Relaxed structures: Sr2MgAl7

In Sr2MgAl7, every Mg atom was replaced by Li, Ca or Cd. Each began in the structure of Sr2MgAl7, and the atoms and the lattice relaxed within its symmetry.

Sr2MgAl7 (P-4m2), relaxed in PBEsol (GPAW):
{"group": "P-4m2", "cell": {"a": 4.422, "c": 11.47}, "sites": [["Al", "1b", 0.5, 0.5, 0], ["Al", "1c", 0.5, 0.5, 0.5], ["Al", "1d", 0, 0, 0.5], ["Al", "2g", 0, 0.5, 0.6328], ["Al", "2g", 0, 0.5, 0.859], ["Mg", "1a", 0, 0, 0], ["Sr", "2g", 0, 0.5, 0.2574]]}

Sr2MgAl7 (P-4m2), relaxed in OFR2 (VASP):
{"group": "P-4m2", "cell": {"a": 4.432, "c": 11.441}, "sites": [["Al", "1b", 0.5, 0.5, 0], ["Al", "1c", 0.5, 0.5, 0.5], ["Al", "1d", 0, 0, 0.5], ["Al", "2g", 0, 0.5, 0.6325], ["Al", "2g", 0, 0.5, 0.8595], ["Mg", "1a", 0, 0, 0], ["Sr", "2g", 0, 0.5, 0.257]]}

Sr2MgAl7 (P-4m2), relaxed in HSE06 (VASP):
{"group": "P-4m2", "cell": {"a": 4.454, "c": 11.491}, "sites": [["Al", "1b", 0.5, 0.5, 0], ["Al", "1c", 0.5, 0.5, 0.5], ["Al", "1d", 0, 0, 0.5], ["Al", "2g", 0, 0.5, 0.6325], ["Al", "2g", 0, 0.5, 0.8598], ["Mg", "1a", 0, 0, 0], ["Sr", "2g", 0, 0.5, 0.257]]}

Sr2LiAl7 (P-4m2), relaxed in r2SCAN (VASP):
{"group": "P-4m2", "cell": {"a": 4.414, "c": 11.451}, "sites": [["Al", "1b", 0.5, 0.5, 0], ["Al", "1c", 0.5, 0.5, 0.5], ["Al", "1d", 0, 0, 0.5], ["Al", "2g", 0, 0.5, 0.6366], ["Al", "2g", 0, 0.5, 0.8668], ["Li", "1a", 0, 0, 0], ["Sr", "2g", 0, 0.5, 0.2521]]}

Sr2LiAl7 (P-4m2), relaxed in OFR2 (VASP):
{"group": "P-4m2", "cell": {"a": 4.393, "c": 11.412}, "sites": [["Al", "1b", 0.5, 0.5, 0], ["Al", "1c", 0.5, 0.5, 0.5], ["Al", "1d", 0, 0, 0.5], ["Al", "2g", 0, 0.5, 0.6367], ["Al", "2g", 0, 0.5, 0.8663], ["Li", "1a", 0, 0, 0], ["Sr", "2g", 0, 0.5, 0.2526]]}

Sr2LiAl7 (P-4m2), relaxed in HSE06 (VASP):
{"group": "P-4m2", "cell": {"a": 4.409, "c": 11.467}, "sites": [["Al", "1b", 0.5, 0.5, 0], ["Al", "1c", 0.5, 0.5, 0.5], ["Al", "1d", 0, 0, 0.5], ["Al", "2g", 0, 0.5, 0.6373], ["Al", "2g", 0, 0.5, 0.867], ["Li", "1a", 0, 0, 0], ["Sr", "2g", 0, 0.5, 0.2519]]}

Sr2LiAl7 (P-4m2), relaxed in LDA (SIESTA):
{"group": "P-4m2", "cell": {"a": 4.331, "c": 11.285}, "sites": [["Al", "1b", 0.5, 0.5, 0], ["Al", "1c", 0.5, 0.5, 0.5], ["Al", "1d", 0, 0, 0.5], ["Al", "2g", 0, 0.5, 0.6383], ["Al", "2g", 0, 0.5, 0.8667], ["Li", "1a", 0, 0, 0], ["Sr", "2g", 0, 0.5, 0.2524]]}

Sr2CaAl7 (P-4m2), relaxed in OFR2 (VASP):
{"group": "P-4m2", "cell": {"a": 4.526, "c": 11.815}, "sites": [["Al", "1b", 0.5, 0.5, 0], ["Al", "1c", 0.5, 0.5, 0.5], ["Al", "1d", 0, 0, 0.5], ["Al", "2g", 0, 0.5, 0.6254], ["Al", "2g", 0, 0.5, 0.8463], ["Ca", "1a", 0, 0, 0], ["Sr", "2g", 0, 0.5, 0.2722]]}

Sr2CaAl7 (P-4m2), relaxed in HSE06 (VASP):
{"group": "P-4m2", "cell": {"a": 4.56, "c": 11.853}, "sites": [["Al", "1b", 0.5, 0.5, 0], ["Al", "1c", 0.5, 0.5, 0.5], ["Al", "1d", 0, 0, 0.5], ["Al", "2g", 0, 0.5, 0.625], ["Al", "2g", 0, 0.5, 0.8462], ["Ca", "1a", 0, 0, 0], ["Sr", "2g", 0, 0.5, 0.2734]]}

Sr2CaAl7 (P-4m2), relaxed in LDA (SIESTA):
{"group": "P-4m2", "cell": {"a": 4.45, "c": 11.726}, "sites": [["Al", "1b", 0.5, 0.5, 0], ["Al", "1c", 0.5, 0.5, 0.5], ["Al", "1d", 0, 0, 0.5], ["Al", "2g", 0, 0.5, 0.6273], ["Al", "2g", 0, 0.5, 0.8473], ["Ca", "1a", 0, 0, 0], ["Sr", "2g", 0, 0.5, 0.2716]]}

Sr2CdAl7 (P-4m2), relaxed in OFR2 (VASP):
{"group": "P-4m2", "cell": {"a": 4.427, "c": 11.342}, "sites": [["Al", "1b", 0.5, 0.5, 0], ["Al", "1c", 0.5, 0.5, 0.5], ["Al", "1d", 0, 0, 0.5], ["Al", "2g", 0, 0.5, 0.6337], ["Al", "2g", 0, 0.5, 0.8623], ["Cd", "1a", 0, 0, 0], ["Sr", "2g", 0, 0.5, 0.253]]}

Sr2CdAl7 (P-4m2), relaxed in HSE06 (VASP):
{"group": "P-4m2", "cell": {"a": 4.453, "c": 11.405}, "sites": [["Al", "1b", 0.5, 0.5, 0], ["Al", "1c", 0.5, 0.5, 0.5], ["Al", "1d", 0, 0, 0.5], ["Al", "2g", 0, 0.5, 0.6331], ["Al", "2g", 0, 0.5, 0.8616], ["Cd", "1a", 0, 0, 0], ["Sr", "2g", 0, 0.5, 0.2539]]}

Sr2CdAl7 (P-4m2), relaxed in LDA (SIESTA):
{"group": "P-4m2", "cell": {"a": 4.358, "c": 11.256}, "sites": [["Al", "1b", 0.5, 0.5, 0], ["Al", "1c", 0.5, 0.5, 0.5], ["Al", "1d", 0, 0, 0.5], ["Al", "2g", 0, 0.5, 0.6347], ["Al", "2g", 0, 0.5, 0.8617], ["Cd", "1a", 0, 0, 0], ["Sr", "2g", 0, 0.5, 0.2526]]}
